Relaxed structures from a DFT study of Mg on Ge's site in GeO2 (P3121)

They can include metastable forms and reference structures, such as a clean host or a free molecule. Learned potentials proposed many of the starting structures, and made any amorphous part.

A periodic cell (Ge23MgO48, charge -2), relaxed in r2SCAN:
72
Lattice="-4.9875 -8.6387 0 -9.9751 0 0 0 0 -11.3487" pbc="T T T"
Ge -3.697 -6.202 -11.266
Ge -11.036 -2.026 -11.269
O -6.737 -0.178 -10.998
O -4.285 -4.546 -10.94
O -9.25 -4.712 -10.797
O -1.677 -0.431 -10.846
O -8.704 -7.319 -9.955
O -6.285 -2.826 -9.985
O -14.03 -7.167 -9.91
O -11.34 -3.134 -9.93
Mg -12.882 -8.63 -9.459
Ge -7.647 -8.627 -9.455
Ge -5.275 -4.179 -9.528
Ge -10.266 -4.427 -9.363
O -6.355 -5.468 -8.963
O -8.991 -1.495 -9.021
O -11.282 -5.779 -8.916
O -3.699 -1.308 -8.949
O -6.659 -8.182 -8.07
O -4.258 -3.901 -8.095
O -11.743 -8.426 -7.91
O -9.281 -4.077 -7.942
Ge -6.042 -6.59 -7.639
Ge -8.656 -2.429 -7.639
Ge -3.598 -2.369 -7.55
Ge -11.11 -6.895 -7.524
O -9.386 -6.977 -7.073
O -4.392 -6.837 -7.098
O -6.978 -2.711 -7.09
O -1.946 -2.649 -7.018
O -6.885 -6.001 -6.185
O -4.469 -1.668 -6.184
O -11.852 -6.042 -6.117
O -9.375 -1.802 -6.113
Ge -6.169 -1.899 -5.765
Ge -8.56 -6.254 -5.709
Ge -13.538 -6.222 -5.672
Ge -11.041 -1.997 -5.627
O -4.181 -4.646 -5.177
O -6.753 -0.353 -5.164
O -1.691 -0.416 -5.16
O -9.198 -4.721 -5.127
O -13.819 -7.315 -4.301
O -8.726 -7.315 -4.295
O -6.282 -2.94 -4.323
O -11.264 -3.058 -4.231
Ge -5.236 -4.25 -3.813
Ge -7.787 0.001 -3.785
Ge -2.714 -0.003 -3.783
Ge -10.22 -4.39 -3.73
O -6.291 -5.58 -3.331
O -8.826 -1.328 -3.272
O -3.727 -1.343 -3.279
O -11.28 -5.688 -3.22
O -11.753 -8.282 -2.396
O -6.702 -8.219 -2.392
O -9.172 -3.983 -2.363
O -4.227 -3.918 -2.406
Ge -6.079 -6.637 -1.928
Ge -8.553 -2.403 -1.884
Ge -11.179 -6.739 -1.781
Ge -3.574 -2.383 -1.848
O -4.407 -6.809 -1.455
O -9.474 -6.95 -1.367
O -6.87 -2.582 -1.428
O -1.904 -2.642 -1.361
O -6.952 -5.98 -0.537
O -11.989 -5.932 -0.456
O -9.392 -1.763 -0.475
O -4.399 -1.637 -0.495
Ge -8.606 -6.249 0
Ge -6.12 -1.717 -0.034

A periodic cell (Ge23MgO48), relaxed in r2SCAN:
72
Lattice="-4.9875 -8.6387 0 -9.9751 0 0 0 0 -11.3487" pbc="T T T"
Ge -8.595 -6.26 -11.313
O -4.363 -4.266 -11.161
Ge -6.362 -2.149 -11.092
O -9.195 -4.663 -10.885
O -1.866 -0.368 -10.864
O -7.338 -0.801 -10.22
O -8.796 -7.284 -9.882
O -4.108 -6.422 -9.929
O -11.231 -2.962 -9.945
O -6.319 -3.252 -9.758
Ge -5.1 -4.601 -9.525
Ge -10.169 -4.279 -9.456
Ge -2.793 -0.004 -9.408
O -8.442 -1.235 -9.336
Mg -13.3 -7.836 -8.871
O -11.117 -5.623 -8.875
O -3.831 -1.332 -8.915
O -6.402 -5.599 -8.805
O -4.073 -4.088 -8.157
O -9.068 -3.823 -8.151
O -6.608 -8.33 -8.103
O -11.749 -8.156 -7.851
Ge -8.314 -2.295 -7.777
Ge -3.554 -2.503 -7.614
Ge -10.918 -6.713 -7.472
Ge -6.087 -6.741 -7.523
O -4.332 -6.969 -7.189
O -1.841 -2.651 -7.211
O -6.734 -2.54 -7.106
O -9.217 -6.918 -7.031
O -9.341 -1.488 -6.546
O -11.794 -5.889 -6.126
O -4.265 -1.861 -6.117
O -6.744 -6.175 -5.999
Ge -10.943 -1.911 -5.874
Ge -13.454 -6.299 -5.728
Ge -8.442 -6.337 -5.556
Ge -5.956 -1.927 -5.64
O -4.229 -4.799 -5.19
O -1.708 -0.446 -5.211
O -9.058 -4.747 -5.136
O -6.481 -0.364 -5.041
O -11.097 -2.967 -4.457
O -13.713 -7.435 -4.402
O -6.303 -3.074 -4.341
O -8.721 -7.43 -4.21
Ge -10.218 -4.363 -3.871
Ge -5.293 -4.418 -3.834
Ge -2.714 -0.17 -3.773
Ge -7.652 -0.038 -3.759
O -11.266 -5.698 -3.374
O -8.663 -1.427 -3.377
O -6.384 -5.706 -3.316
O -3.88 -1.366 -3.221
O -6.664 -8.388 -2.393
O -9.382 -3.974 -2.364
O -4.38 -3.966 -2.389
O -11.811 -8.228 -2.265
Ge -6.141 -6.773 -1.927
Ge -11.095 -6.658 -1.895
Ge -8.71 -2.418 -1.911
Ge -3.929 -2.376 -1.753
O -4.429 -6.842 -1.493
O -9.449 -6.95 -1.352
O -2.251 -2.658 -1.288
O -7.124 -2.732 -1.228
O -9.634 -1.608 -0.656
O -6.918 -6.105 -0.484
O -11.933 -5.902 -0.53
O -4.847 -1.534 -0.464
Ge -3.691 -5.867 -0.216
Ge -1.263 -1.935 -0.033

A periodic cell (Ge23MgO48, charge +2), relaxed in r2SCAN:
72
Lattice="-4.9875 -8.6387 0 -9.9751 0 0 0 0 -11.3487" pbc="T T T"
O -1.538 -0.376 -10.951
O -4.533 -4.594 -10.887
O -9.186 -4.676 -10.839
O -6.184 -2.847 -10.145
O -8.693 -7.344 -9.96
O -11.252 -3.005 -10.019
O -13.64 -7.147 -9.886
O -12.336 -7.906 -9.769
Ge -2.611 -0.024 -9.595
Ge -10.17 -4.264 -9.429
Ge -5.379 -4.101 -9.223
O -11.347 -5.511 -9.004
O -3.596 -1.32 -8.961
O -6.392 -5.466 -8.85
O -9.016 -1.545 -8.915
Mg -14.305 -8.418 -8.374
O -12.153 -8.042 -8.383
O -6.424 -8.153 -8.302
O -9.155 -4.157 -7.978
O -4.126 -3.916 -8.03
Ge -11.199 -6.605 -7.665
Ge -8.552 -2.529 -7.588
Ge -6.291 -6.568 -7.482
Ge -3.429 -2.35 -7.545
O -6.811 -2.721 -7.185
O -9.577 -7.032 -7.127
O -1.777 -2.65 -7.051
O -4.594 -6.885 -6.991
O -12 -6.118 -6.182
O -4.351 -1.66 -6.211
O -7.144 -6.038 -6.084
O -9.274 -1.717 -6.137
Ge -6.025 -1.976 -5.763
Ge -8.857 -6.274 -5.689
Ge -3.654 -6.296 -5.558
Ge -10.953 -1.922 -5.641
O -6.727 -0.418 -5.301
O -1.681 -0.318 -5.331
O -9.436 -4.696 -5.218
O -4.165 -4.708 -5.025
O -13.809 -7.486 -4.285
O -8.907 -7.373 -4.311
O -6.223 -2.974 -4.322
O -11.252 -2.887 -4.194
Ge -7.717 -8.612 -3.946
Ge -7.676 -0.122 -3.826
Ge -10.294 -4.291 -3.722
Ge -5.239 -4.271 -3.683
O -3.652 -1.402 -3.454
O -11.382 -5.609 -3.286
O -6.25 -5.639 -3.273
O -8.606 -1.514 -3.294
O -6.772 -8.289 -2.48
O -11.724 -8.287 -2.403
O -9.194 -4.075 -2.368
O -4.289 -3.818 -2.194
Ge -3.282 -2.284 -1.997
Ge -6.152 -6.752 -1.909
Ge -11.14 -6.702 -1.918
Ge -8.414 -2.564 -1.887
O -6.741 -3.065 -1.598
O -1.648 -2.618 -1.486
O -9.49 -6.96 -1.371
O -4.479 -6.934 -1.357
O -4.234 -1.775 -0.577
O -6.947 -6.057 -0.501
O -11.966 -5.939 -0.525
O -9.14 -1.782 -0.482
Ge -5.45 -3.045 -0.422
Ge -3.656 -6.108 -0.058
Ge -8.629 -6.252 -0.009
Ge -10.826 -1.957 -0.022

A periodic cell (Ge23MgO48, charge +4), relaxed in r2SCAN:
72
Lattice="-4.9875 -8.6387 0 -9.9751 0 0 0 0 -11.3487" pbc="T T T"
Ge -8.547 -6.162 -11.276
Ge -6.224 -2.067 -11.32
Ge -1.127 -1.891 -11.291
O -6.966 -0.421 -10.952
O -1.836 -0.336 -10.863
O -9.189 -4.599 -10.815
O -4.148 -4.514 -10.769
Mg -10.985 -7.317 -10.459
O -8.887 -7.323 -9.934
O -6.405 -3.034 -9.879
O -11.143 -2.84 -9.787
O -7.962 -0.565 -9.805
Ge -5.316 -4.353 -9.435
Ge -10.193 -4.248 -9.403
Ge -2.819 -0.039 -9.424
O -12.832 -8.09 -9.119
O -11.156 -5.75 -9.109
O -6.255 -5.799 -9.091
O -3.89 -1.364 -9.001
O -11.529 -8.249 -8.321
O -6.823 -8.308 -8.013
O -9.197 -4.245 -7.959
O -4.362 -3.999 -8.004
Ge -6.134 -6.745 -7.593
Ge -3.708 -2.422 -7.589
Ge -11.117 -6.651 -7.533
O -4.467 -6.935 -7.077
O -2.035 -2.679 -7.1
O -9.508 -7.042 -6.967
O -6.976 -2.956 -6.727
Ge -8.674 -3.275 -6.621
O -6.983 -5.973 -6.23
O -11.997 -5.894 -6.245
O -9.537 -1.83 -6.166
O -4.471 -1.677 -6.179
Ge -3.67 -6.231 -5.677
Ge -1.28 -1.905 -5.724
Ge -8.588 -6.34 -5.645
Ge -6.067 -1.978 -5.541
O -9.149 -4.591 -5.268
O -6.799 -0.408 -5.244
O -1.853 -0.32 -5.222
O -4.217 -4.656 -5.089
O -13.764 -7.279 -4.26
O -11.38 -2.956 -4.288
O -8.788 -7.25 -4.15
O -6.161 -2.906 -4.023
Ge -10.276 -4.213 -3.821
Ge -2.833 -0.062 -3.783
Ge -7.781 -0.028 -3.827
Ge -5.273 -4.378 -3.725
O -11.174 -5.689 -3.496
O -6.349 -5.699 -3.334
O -8.78 -1.389 -3.327
O -3.826 -1.441 -3.294
O -11.709 -8.275 -2.454
O -9.291 -3.977 -2.399
O -6.847 -8.377 -2.337
O -4.2 -4.078 -2.183
Ge -11.102 -6.687 -2.061
Ge -6.212 -6.798 -1.954
Ge -8.64 -2.406 -1.891
Ge -3.654 -2.322 -1.786
O -4.536 -6.858 -1.406
O -7.002 -2.778 -1.365
O -2.049 -2.729 -1.218
O -9.77 -7.031 -0.936
Ge -3.758 -5.397 -0.848
O -12.056 -5.937 -0.703
O -6.973 -5.963 -0.593
O -9.464 -1.676 -0.517
O -4.599 -1.613 -0.485

A periodic cell (Ge23MgO48, charge -1, atomic moments summing to 0.8 μB), relaxed in r2SCAN:
72
Lattice="-4.9875 -8.6387 0 -9.9751 0 0 0 0 -11.3487" pbc="T T T"
Ge -3.686 -6.164 -11.326
Ge -11.049 -2.005 -11.284
O -4.281 -4.534 -10.933
O -6.685 -0.228 -10.911
O -9.244 -4.706 -10.823
O -1.687 -0.415 -10.844
O -8.724 -7.317 -9.956
O -14.008 -7.155 -9.968
O -6.286 -2.855 -9.957
O -11.332 -3.107 -9.934
Mg -12.936 -8.631 -9.459
Ge -7.67 -8.63 -9.454
Ge -5.269 -4.214 -9.504
Ge -10.258 -4.406 -9.399
O -6.347 -5.508 -8.964
O -11.279 -5.759 -8.942
O -9.016 -1.464 -8.928
O -3.729 -1.307 -8.949
O -6.673 -8.206 -8.066
O -4.252 -3.917 -8.081
O -11.676 -8.391 -8.004
O -9.267 -4.087 -7.973
Ge -6.06 -6.619 -7.622
Ge -8.666 -2.46 -7.576
Ge -3.605 -2.373 -7.551
Ge -11.067 -6.827 -7.538
O -9.367 -6.968 -7.07
O -4.392 -6.866 -7.116
O -6.975 -2.696 -7.073
O -1.95 -2.648 -7.022
O -6.88 -6.004 -6.171
O -4.471 -1.673 -6.18
O -11.868 -6.07 -6.136
O -9.394 -1.811 -6.079
Ge -13.559 -6.235 -5.681
Ge -8.554 -6.245 -5.688
Ge -6.157 -1.923 -5.725
Ge -11.075 -1.978 -5.623
O -9.205 -4.7 -5.152
O -4.192 -4.657 -5.188
O -6.774 -0.362 -5.185
O -1.718 -0.394 -5.169
O -13.812 -7.314 -4.3
O -8.745 -7.301 -4.278
O -6.278 -2.953 -4.287
O -11.282 -3.035 -4.222
Ge -12.768 -8.635 -3.779
Ge -7.719 -8.635 -3.779
Ge -5.228 -4.275 -3.805
Ge -10.215 -4.355 -3.747
O -11.268 -5.675 -3.265
O -6.295 -5.596 -3.333
O -8.817 -1.321 -3.258
O -3.747 -1.341 -3.288
O -11.766 -8.266 -2.371
O -6.716 -8.234 -2.384
O -9.18 -3.972 -2.364
O -4.22 -3.932 -2.397
Ge -6.092 -6.651 -1.929
Ge -8.567 -2.395 -1.871
Ge -3.564 -2.387 -1.869
Ge -11.15 -6.705 -1.827
O -4.412 -6.82 -1.472
O -9.463 -6.952 -1.376
O -6.878 -2.565 -1.413
O -1.891 -2.632 -1.381
O -6.943 -5.979 -0.532
O -11.969 -5.932 -0.48
O -4.378 -1.652 -0.494
O -9.381 -1.759 -0.441
Ge -8.599 -6.251 -0.005
Ge -6.075 -1.794 -0.019

A periodic cell (Ge23MgO48, charge +1, atomic moments summing to 0.8 μB), relaxed in r2SCAN:
72
Lattice="-4.9875 -8.6387 0 -9.9751 0 0 0 0 -11.3487" pbc="T T T"
Ge -8.6 -6.258 -11.319
O -4.494 -4.386 -11.201
O -1.567 -0.387 -10.921
O -9.132 -4.664 -10.825
O -11.29 -3.066 -10.063
O -8.704 -7.364 -9.94
O -6.107 -3.089 -9.879
O -4.278 -6.402 -9.826
O -12.081 -8.155 -9.532
Ge -2.634 -0.053 -9.55
Ge -5.141 -4.608 -9.411
Ge -10.15 -4.254 -9.436
O -11.201 -5.618 -9.018
O -3.657 -1.359 -9.004
O -9.073 -1.394 -8.917
Mg -14.166 -8.156 -8.835
O -6.531 -5.397 -8.646
O -6.428 -8.2 -8.298
O -12.015 -8.071 -8.175
O -3.983 -4.097 -8.176
O -9.222 -4.021 -7.965
Ge -11.006 -6.6 -7.604
Ge -3.516 -2.484 -7.643
Ge -8.622 -2.381 -7.591
Ge -6.267 -6.644 -7.442
O -6.915 -2.578 -7.152
O -9.38 -6.976 -7.065
O -4.528 -6.966 -7.094
O -1.846 -2.646 -7.106
O -4.386 -1.796 -6.269
O -11.912 -6.126 -6.179
O -9.347 -1.75 -6.07
O -6.99 -6.151 -5.94
Ge -13.584 -6.353 -5.68
Ge -6.059 -1.98 -5.745
Ge -11.046 -1.933 -5.686
Ge -8.715 -6.246 -5.578
O -1.746 -0.332 -5.314
O -4.25 -4.787 -5.235
O -9.363 -4.682 -5.169
O -6.623 -0.39 -5.201
O -13.766 -7.457 -4.325
O -6.239 -3.03 -4.335
O -8.892 -7.342 -4.217
O -11.314 -2.926 -4.238
Ge -7.731 -8.627 -3.898
Ge -5.201 -4.34 -3.813
Ge -7.658 -0.084 -3.797
Ge -10.297 -4.267 -3.718
O -3.719 -1.381 -3.458
O -6.272 -5.623 -3.266
O -8.603 -1.47 -3.274
O -11.347 -5.605 -3.246
O -6.757 -8.299 -2.458
O -4.11 -3.95 -2.466
O -9.208 -4.025 -2.355
O -11.744 -8.262 -2.346
Ge -3.398 -2.372 -2.054
Ge -11.135 -6.686 -1.866
Ge -6.142 -6.748 -1.921
Ge -8.433 -2.518 -1.865
O -6.767 -2.952 -1.467
O -1.751 -2.613 -1.499
O -4.461 -6.971 -1.415
O -9.479 -6.937 -1.336
O -4.347 -1.727 -0.676
O -6.919 -6.079 -0.481
O -11.994 -6.014 -0.451
O -9.226 -1.764 -0.482
Ge -5.59 -2.864 -0.18
Ge -3.736 -6.024 -0.13
Ge -10.919 -1.973 -0.048

A periodic cell (Ge23MgO48, charge +3, atomic moments summing to 0.8 μB), relaxed in r2SCAN:
72
Lattice="-4.9875 -8.6387 0 -9.9751 0 0 0 0 -11.3487" pbc="T T T"
Ge -11.058 -2.05 -11.29
O -9.291 -4.724 -10.869
O -6.84 -0.348 -10.892
O -4.039 -4.544 -10.775
O -1.678 -0.453 -10.827
O -8.799 -7.409 -10.065
O -6.424 -3.055 -10.043
Mg -10.713 -7.967 -9.771
O -11.236 -3.05 -9.833
Ge -5.309 -4.307 -9.553
O -8.508 -0.91 -9.5
Ge -2.682 -0.039 -9.458
Ge -10.266 -4.458 -9.425
O -6.2 -5.772 -9.141
O -11.119 -5.977 -9.019
O -3.93 -1.196 -8.978
O -8.486 -0.277 -8.475
O -9.16 -4.198 -8.074
O -4.443 -3.894 -8.072
O -11.515 -8.397 -8.022
O -6.74 -8.249 -8.032
Ge -6.082 -6.661 -7.623
Ge -3.798 -2.334 -7.613
Ge -11.189 -6.803 -7.372
O -4.433 -6.846 -7.058
O -2.12 -2.591 -7.142
O -9.479 -6.974 -6.946
O -7.043 -2.864 -6.768
Ge -8.73 -3.269 -6.685
O -6.938 -5.901 -6.263
O -11.998 -5.833 -6.175
O -9.605 -1.838 -6.212
O -4.544 -1.609 -6.189
Ge -8.533 -6.288 -5.665
Ge -1.335 -1.899 -5.737
Ge -3.679 -6.143 -5.629
Ge -6.158 -1.878 -5.582
O -9.143 -4.548 -5.329
O -6.877 -0.315 -5.225
O -1.858 -0.305 -5.227
O -4.248 -4.563 -5.09
O -11.421 -2.987 -4.335
O -13.833 -7.205 -4.232
O -8.712 -7.171 -4.161
O -6.206 -2.821 -4.068
Ge -10.283 -4.219 -3.867
Ge -12.827 -8.585 -3.786
Ge -7.771 -8.622 -3.762
Ge -5.298 -4.271 -3.719
O -11.119 -5.725 -3.576
O -6.367 -5.586 -3.303
O -8.856 -1.301 -3.309
O -3.802 -1.346 -3.282
O -9.241 -3.953 -2.494
O -6.728 -8.305 -2.373
O -11.746 -8.228 -2.438
O -4.198 -3.994 -2.211
Ge -11.046 -6.667 -2.074
Ge -6.159 -6.708 -1.946
Ge -8.608 -2.392 -1.941
Ge -3.623 -2.258 -1.792
O -4.464 -6.765 -1.461
O -6.941 -2.671 -1.469
O -9.476 -7.008 -1.369
O -2 -2.704 -1.31
O -11.922 -5.696 -0.859
Ge -3.653 -5.322 -0.914
O -6.928 -5.993 -0.527
O -9.413 -1.829 -0.479
O -4.526 -1.653 -0.441
Ge -8.587 -6.223 -0.062
Ge -6.253 -1.906 -0.031

A periodic cell (Ge23MgO48, charge +3, atomic moments summing to 0.9 μB), relaxed in r2SCAN:
72
Lattice="-4.9875 -8.6387 0 -9.9751 0 0 0 0 -11.3487" pbc="T T T"
Ge -10.992 -1.941 -11.277
O -6.626 -0.224 -11.252
O -9.349 -4.73 -10.874
O -1.763 -0.394 -10.883
O -4.06 -4.735 -10.694
Mg -11.67 -7.3 -10.308
O -8.917 -7.377 -10.015
O -6.322 -2.922 -9.991
O -11.127 -2.891 -9.776
O -13.541 -8.081 -9.485
Ge -5.321 -4.268 -9.509
Ge -2.814 -0.035 -9.502
Ge -10.226 -4.339 -9.406
O -6.345 -5.645 -9.092
O -11.272 -5.772 -9.012
O -3.845 -1.356 -8.995
O -13.071 -8.615 -8.421
O -11.615 -8.288 -8.302
O -6.824 -8.235 -8.095
O -9.19 -4.294 -7.988
O -4.373 -3.966 -8.049
Ge -6.187 -6.658 -7.66
Ge -3.701 -2.41 -7.597
Ge -11.182 -6.71 -7.462
O -4.523 -6.812 -7.112
O -2.052 -2.719 -7.053
O -9.539 -7.055 -6.996
O -6.998 -3.043 -6.708
Ge -8.705 -3.35 -6.613
O -7.022 -5.985 -6.236
O -9.544 -1.889 -6.164
O -4.506 -1.671 -6.203
O -12.031 -5.985 -6.142
Ge -8.621 -6.373 -5.668
Ge -3.751 -6.213 -5.658
Ge -1.278 -1.94 -5.688
Ge -6.1 -1.998 -5.579
O -6.918 -0.454 -5.361
O -9.199 -4.631 -5.27
O -1.851 -0.345 -5.235
O -4.249 -4.633 -5.06
O -13.877 -7.329 -4.306
O -8.824 -7.302 -4.199
O -11.355 -2.969 -4.242
O -6.13 -2.847 -4.013
Ge -7.819 -0.032 -3.894
Ge -2.808 -0.055 -3.782
Ge -5.275 -4.329 -3.674
Ge -10.247 -4.213 -3.733
O -11.225 -5.619 -3.382
O -6.386 -5.614 -3.272
O -3.738 -1.475 -3.285
O -8.786 -1.367 -3.287
O -11.62 -8.295 -2.651
O -6.784 -8.343 -2.384
O -9.129 -3.956 -2.425
O -4.092 -4.107 -2.192
Ge -11.038 -6.773 -2.054
Ge -6.229 -6.754 -1.919
Ge -8.497 -2.385 -1.863
Ge -3.476 -2.356 -1.788
O -4.517 -6.843 -1.486
O -9.427 -6.957 -1.411
O -6.842 -2.711 -1.393
O -1.848 -2.774 -1.281
Ge -3.706 -5.424 -0.883
O -12.016 -6.061 -0.677
O -6.947 -6.022 -0.488
O -4.34 -1.829 -0.396
O -9.335 -1.741 -0.445
Ge -8.609 -6.252 -0.006
Ge -6.093 -1.829 -0.031

A periodic cell (Ge53MgO108, charge -2), relaxed in r2SCAN:
162
Lattice="7.4813 -4.3193 -11.3487 0 8.6387 -11.3487 7.4813 4.3193 11.3487" pbc="T T T"
O 8.063 2.566 -17.477
Ge 6.383 2.399 -17.028
O 5.724 3.962 -16.553
O 3.691 5.667 -15.65
O 6.142 1.345 -15.627
O 8.674 5.669 -15.627
Ge 7.188 0.018 -15.14
Ge 4.727 4.338 -15.147
Ge 9.7 4.331 -15.12
O 6.184 7.294 -14.672
O 8.641 3.019 -14.618
O 11.173 7.318 -14.614
O 5.748 4.686 -13.753
O 8.193 0.398 -13.742
O 10.709 4.696 -13.714
Ge 8.828 1.951 -13.224
Ge 11.37 6.248 -13.219
Ge 6.348 6.263 -13.239
O 5.524 1.734 -12.754
O 3.091 6.028 -12.769
O 8.033 6.027 -12.763
O 8.008 2.685 -11.841
O 10.528 6.943 -11.829
O 5.559 6.969 -11.849
Ge 8.848 6.718 -11.361
Ge 3.836 6.897 -11.376
Ge 8.776 -1.884 -11.289
Ge 11.333 2.34 -11.314
Ge 6.335 2.443 -11.349
O 3.215 8.434 -11.002
O 8.164 -0.228 -10.946
O 5.696 4.015 -10.896
O 13.218 8.231 -10.864
O 8.234 8.288 -10.856
O 10.716 3.922 -10.842
O 13.568 5.552 -9.97
O 8.672 5.664 -9.954
O 3.674 5.76 -9.993
O 8.407 -2.82 -9.915
O 11.131 1.285 -9.915
O 6.14 1.408 -9.936
Ge 7.191 0.051 -9.507
Ge 9.706 4.332 -9.457
Ge 4.669 4.415 -9.51
Mg 2.051 8.648 -9.47
Ge 7.217 8.644 -9.453
Ge 12.241 8.651 -9.462
O 8.65 3.018 -8.958
O 3.647 3.059 -9.004
O 0.974 7.121 -9.036
O 6.189 7.308 -8.974
O 11.173 7.346 -8.951
O 6.082 -1.202 -8.95
O 8.188 0.395 -8.079
O 5.699 4.698 -8.093
O 10.708 4.71 -8.053
O 8.243 9.002 -8.058
O 13.226 9.067 -8.064
O 3.2 8.874 -7.933
Ge 6.4 -2.318 -7.618
Ge 8.827 1.946 -7.567
Ge 3.853 2 -7.607
Ge 1.316 6.222 -7.632
Ge 6.318 6.256 -7.564
Ge 11.347 6.275 -7.562
O 8.048 -2.558 -7.079
O 5.516 1.737 -7.092
O 10.499 1.709 -7.071
O 2.981 5.916 -7.066
O 7.994 6.01 -7.068
O 13.013 6.028 -7.069
O 5.558 -1.666 -6.191
O 3.021 2.639 -6.184
O 8.008 2.647 -6.166
O 13.009 2.611 -6.172
O 5.488 6.915 -6.16
O 10.501 6.953 -6.167
O 10.582 -1.698 -6.144
Ge 3.892 -1.909 -5.701
Ge 8.906 -1.911 -5.681
Ge 1.348 2.389 -5.696
Ge 6.334 2.401 -5.676
Ge 11.34 2.379 -5.672
Ge 3.791 6.688 -5.714
Ge 8.828 6.711 -5.682
O 3.225 -0.356 -5.212
O 8.265 -0.342 -5.18
O 0.724 3.947 -5.178
O 10.71 3.949 -5.182
O 5.69 3.953 -5.169
O 8.195 8.275 -5.189
O 3.244 8.259 -5.143
O 1.157 1.317 -4.305
O 6.171 1.324 -4.288
O 11.154 1.322 -4.271
O 3.641 5.649 -4.275
O 8.659 5.654 -4.275
O 6.179 9.989 -4.25
Ge 2.208 -0.003 -3.809
Ge 7.217 -0.006 -3.803
Ge 12.212 0.002 -3.775
Ge 4.659 4.309 -3.772
Ge 9.702 4.326 -3.783
Ge 7.211 8.651 -3.766
O 3.648 2.966 -3.267
O 8.656 3.001 -3.29
O 13.61 3.017 -3.313
O 6.169 7.319 -3.28
O 11.148 7.338 -3.304
O 8.665 11.614 -3.308
O 3.224 0.363 -2.42
O 8.197 0.374 -2.38
O 13.215 0.393 -2.377
O 5.7 4.683 -2.387
O 10.713 4.708 -2.388
O 8.259 8.993 -2.39
Ge 8.822 1.941 -1.886
Ge 13.859 1.965 -1.91
Ge 6.335 6.244 -1.891
Ge 11.334 6.282 -1.901
Ge 8.899 10.566 -1.897
Ge 3.777 1.923 -1.825
O 0.577 1.817 -1.468
O 5.475 1.701 -1.386
O 10.496 1.704 -1.401
O 3.018 6.014 -1.384
O 8.011 6.011 -1.399
O 5.554 10.322 -1.382
O 7.984 2.636 -0.501
O 2.973 2.716 -0.482
O 13.006 2.653 -0.519
O 5.516 6.915 -0.479
O 10.498 6.953 -0.499
O 8.042 11.229 -0.507
Ge 6.311 2.385 0.004
Ge 11.346 2.392 -0.013
Ge 8.827 6.718 0.002
Ge 6.398 10.979 0.039
O 5.692 3.947 0.522
O 10.698 3.953 0.478
O 8.196 8.272 0.515
O 6.19 1.345 1.423
O 11.182 1.325 1.379
O 8.65 5.645 1.393
Ge 4.667 4.245 1.938
Ge 9.703 4.328 1.887
Ge 7.197 8.621 1.941
O 3.664 2.909 2.43
O 8.672 2.994 2.386
O 6.144 7.261 2.362
O 5.7 4.65 3.319
O 10.718 4.737 3.268
O 8.156 8.891 3.392
Ge 3.838 1.76 3.802
Ge 8.851 1.937 3.792
Ge 6.338 6.222 3.771
O 5.56 1.682 4.275
O 10.533 1.714 4.257
O 8.01 5.977 4.27
O 8.034 2.624 5.195
Ge 6.348 2.385 5.669
O 5.751 3.962 6.181
